Computed properties of Hf2Rh4NiPd (Cmmm)

Hf2Rh4NiPd was modelled from TiRh2Ni (P4/mmm) by replacing 50% of the Ni by Pd in an ordered pattern, then replacing Ti by Hf.

VASP relaxed the cell in PBEsol, with PBE PAW potentials (Ni, Rh_pv, Pd, Hf_pv), a 500 eV cutoff, Gaussian smearing of 0.1 eV. A copy was also relaxed with the machine-learned potential PET-OMat-S.

Computing times, on virtual CPUs of a shared AMD EPYC server
Method | k-points | One run
PBEsol (VASP) | 7×7×10 | 3 min on 6 CPUs
r2SCAN (VASP) | 7×7×10 | 6.4 min on 6 CPUs
PET-OMat-S | n/a | under 1 s on 1 CPU
One run is the wall time to compute the 8-atom cell from scratch, at fixed geometry with those k-points, plus any analysis of its bands, orbitals and charges, which differs between methods.

The properties listed below are for a state with no moment on Ni. The density of states is a broadened average over interpolated bands, and can be 20% or more from the value at the Fermi level itself.

The crystal is orthorhombic (Cmmm). Its primitive cell in JSON:
{"lattice_angstrom": [[-3.9193, 0.0, -3.789], [3.9193, 0.0, -3.789], [0.0, -3.8991, 0.0]], "species": ["Hf", "Hf", "Pd", "Ni", "Rh", "Rh", "Rh", "Rh"], "fractional": [[0.0038, 0.9962, 0.0], [0.4962, 0.5038, 0.0], [0.75, 0.25, 0.5], [0.25, 0.75, 0.5], [0.75, 0.75, 0.5], [0.25, 0.25, 0.5], [0.4937, 0.9937, 0.0], [0.0063, 0.5063, 0.0]]}

At 0 K, PET-OMat-S finds no imaginary vibration in a supercell of 64 atoms.

Method | Formation energy (eV/atom) | Volume per atom (Å³) | Bulk modulus (GPa) | Density of states at E_F (states/eV per atom)
PBEsol | −0.729 | 14.48 | n/a | 0.95
PET-OMat-S | −0.714 | 15.07 | 202 | n/a

It has no band gap in PBEsol.